Relaxed structures: InGa2Al2As5

In InGa2Al2As5, every As atom was replaced by P or Sb. Each began in the structure of InGa2Al2As5, and the atoms and the lattice relaxed within its symmetry.

InGa2Al2As5 (I-4m2), relaxed in r2SCAN+D3(BJ)-ATM+SOC:
{"group": "I-4m2", "cell": {"a": 4.055, "c": 28.732}, "sites": [["Al", "4e", 0, 0, 0.2985], ["As", "2d", 0, 0.5, 0.75], ["As", "4f", 0, 0.5, 0.1532], ["As", "4f", 0, 0.5, 0.5564], ["Ga", "4e", 0, 0, 0.1044], ["In", "2b", 0, 0, 0.5]]}

InGa2Al2As5 (I-4m2), relaxed in PBEsol0:
{"group": "I-4m2", "cell": {"a": 4.037, "c": 28.64}, "sites": [["Al", "4e", 0, 0, 0.2987], ["As", "2d", 0, 0.5, 0.75], ["As", "4f", 0, 0.5, 0.1527], ["As", "4f", 0, 0.5, 0.5561], ["Ga", "4e", 0, 0, 0.1041], ["In", "2b", 0, 0, 0.5]]}

InGa2Al2P5 (I-4m2), relaxed in r2SCAN+D3(BJ)-ATM+SOC:
{"group": "I-4m2", "cell": {"a": 3.909, "c": 27.731}, "sites": [["Al", "4e", 0, 0, 0.2985], ["Ga", "4e", 0, 0, 0.1046], ["In", "2b", 0, 0, 0.5], ["P", "2d", 0, 0.5, 0.75], ["P", "4f", 0, 0.5, 0.1531], ["P", "4f", 0, 0.5, 0.5568]]}

InGa2Al2Sb5 (I-4m2), relaxed in HSE06:
{"group": "I-4m2", "cell": {"a": 4.414, "c": 31.094}, "sites": [["Al", "4e", 0, 0, 0.299], ["Ga", "4e", 0, 0, 0.1035], ["In", "2b", 0, 0, 0.5], ["Sb", "2d", 0, 0.5, 0.75], ["Sb", "4f", 0, 0.5, 0.1522], ["Sb", "4f", 0, 0.5, 0.5552]]}

InGa2Al2Sb5 (I-4m2), relaxed in r2SCAN+D3(BJ)-ATM+SOC:
{"group": "I-4m2", "cell": {"a": 4.397, "c": 30.979}, "sites": [["Al", "4e", 0, 0, 0.299], ["Ga", "4e", 0, 0, 0.1035], ["In", "2b", 0, 0, 0.5], ["Sb", "2d", 0, 0.5, 0.75], ["Sb", "4f", 0, 0.5, 0.1521], ["Sb", "4f", 0, 0.5, 0.5554]]}

InGa2Al2Sb5 (I-4m2), relaxed in PBEsol0:
{"group": "I-4m2", "cell": {"a": 4.359, "c": 30.913}, "sites": [["Al", "4e", 0, 0, 0.2992], ["Ga", "4e", 0, 0, 0.1031], ["In", "2b", 0, 0, 0.5], ["Sb", "2d", 0, 0.5, 0.75], ["Sb", "4f", 0, 0.5, 0.1517], ["Sb", "4f", 0, 0.5, 0.555]]}

InGa2Al2P5 (I-4m2), held on the lattice of InGa2Al2As5, relaxed in HSE06:
{"group": "I-4m2", "cell": {"a": 4.076, "c": 28.867}, "sites": [["Al", "4e", 0, 0, 0.2984], ["Ga", "4e", 0, 0, 0.1045], ["In", "2b", 0, 0, 0.5], ["P", "2d", 0, 0.5, 0.75], ["P", "4f", 0, 0.5, 0.1533], ["P", "4f", 0, 0.5, 0.5562]]}

InGa2Al2P5 (I-4m2), held on the lattice of InGa2Al2As5, relaxed in r2SCAN+D3(BJ)-ATM+SOC:
{"group": "I-4m2", "cell": {"a": 4.055, "c": 28.732}, "sites": [["Al", "4e", 0, 0, 0.2985], ["Ga", "4e", 0, 0, 0.1045], ["In", "2b", 0, 0, 0.5], ["P", "2d", 0, 0.5, 0.75], ["P", "4f", 0, 0.5, 0.1532], ["P", "4f", 0, 0.5, 0.5565]]}
